Relaxed structures: HgSb2Se2Cl2

In HgSb2Se2Cl2, a fraction x of the Se atoms was replaced by S. Every composition used one cell of 7 atoms with 2 of these sites, and the atoms and the lattice relaxed.

HgSb2Se2Cl2 (C2/m), relaxed in PBEsol (VASP):
{"group": "C2/m", "cell": {"a": 14.089, "b": 3.923, "c": 7.273, "beta": 108.17}, "sites": [["Cl", "4i", 0.0971, 0.5, 0.7172], ["Hg", "2a", 0, 0, 0], ["Sb", "4i", 0.1241, 0, 0.4612], ["Se", "4i", 0.1963, 0.5, 0.2718]]}

HgSb2Se2Cl2 (C2/m), relaxed in HSE06 (VASP):
{"group": "C2/m", "cell": {"a": 15.327, "b": 3.961, "c": 7.621, "beta": 108.18}, "sites": [["Cl", "4i", 0.1057, 0.5, 0.7009], ["Hg", "2a", 0, 0, 0], ["Sb", "4i", 0.1363, 0, 0.4729], ["Se", "4i", 0.1997, 0.5, 0.2857]]}

HgSb2SeSCl2 (Cm), unstable to distortion according to a learned potential, relaxed in r2SCAN (VASP):
{"group": "Cm", "cell": {"a": 14.69, "b": 3.922, "c": 7.392, "beta": 107.66}, "sites": [["Cl", "2a", 0.0967, 0.5, 0.7032], ["Cl", "2a", 0.3931, 0, 0.2792], ["Hg", "2a", 0.0041, 0, 0.0037], ["S", "2a", 0.2023, 0.5, 0.2977], ["Sb", "2a", 0.1337, 0, 0.4646], ["Sb", "2a", 0.3678, 0.5, 0.527], ["Se", "2a", 0.3023, 0, 0.7246]]}

HgSb2S2Cl2 (C2/m), unstable to distortion according to a learned potential, relaxed in PBEsol (VASP):
{"group": "C2/m", "cell": {"a": 13.914, "b": 3.837, "c": 7.31, "beta": 108.93}, "sites": [["Cl", "4i", 0.101, 0.5, 0.7178], ["Hg", "2a", 0, 0, 0], ["S", "4i", 0.1975, 0.5, 0.2907], ["Sb", "4i", 0.1272, 0, 0.4621]]}

HgSb2S2Cl2 (C2/m), unstable to distortion according to a learned potential, relaxed in HSE06 (VASP) (doubtful: it relaxed to a cell whose proportions differ from the given one's by over 8%):
{"group": "C2/m", "cell": {"a": 15.201, "b": 3.879, "c": 7.72, "beta": 108.51}, "sites": [["Cl", "4i", 0.1092, 0.5, 0.6985], ["Hg", "2a", 0, 0, 0], ["S", "4i", 0.2024, 0.5, 0.3058], ["Sb", "4i", 0.1397, 0, 0.4729]]}
